Relaxed structures: ZrCl4

Shear strain was applied to ZrCl4 between [001] and [010]. The strain is the decrease of the right angle between them, in hundredths of a radian. Only the atoms relaxed in the strained cells.

ZrCl4 (P2/c), +1.2% shear strain between [001] and [010], relaxed in PBE+D3(BJ) (GPAW):
{"group": "P-1", "cell": {"a": 6.195, "b": 6.301, "c": 7.372, "alpha": 89.78, "beta": 89.31, "gamma": 71.21}, "sites": [["Cl", "2i", 0.005, 0.2301, 0.8906], ["Cl", "2i", 0.013, 0.2584, 0.367], ["Cl", "2i", 0.4817, 0.7442, 0.3671], ["Cl", "2i", 0.498, 0.7689, 0.8916], ["Zr", "2i", 0.2483, 0.9997, 0.1669]]}

ZrCl4 (P2/c), +2.4% shear strain between [001] and [010], relaxed in PBE+D3(BJ) (GPAW):
{"group": "P-1", "cell": {"a": 6.195, "b": 6.301, "c": 7.372, "alpha": 89.56, "beta": 88.62, "gamma": 71.21}, "sites": [["Cl", "2i", 0.0065, 0.2297, 0.8901], ["Cl", "2i", 0.0103, 0.2597, 0.3668], ["Cl", "2i", 0.4791, 0.7455, 0.3671], ["Cl", "2i", 0.4995, 0.7685, 0.892], ["Zr", "2i", 0.2466, 0.9994, 0.1669]]}

ZrCl4 (P2/c), +3.6% shear strain between [001] and [010], relaxed in PBE+D3(BJ) (GPAW):
{"group": "P-1", "cell": {"a": 6.196, "b": 6.301, "c": 7.373, "alpha": 89.34, "beta": 87.94, "gamma": 71.21}, "sites": [["Cl", "2i", 0.0075, 0.2616, 0.3664], ["Cl", "2i", 0.0082, 0.229, 0.8893], ["Cl", "2i", 0.4764, 0.7472, 0.3672], ["Cl", "2i", 0.4991, 0.2321, 0.1074], ["Zr", "2i", 0.2449, 0.9993, 0.1668]]}
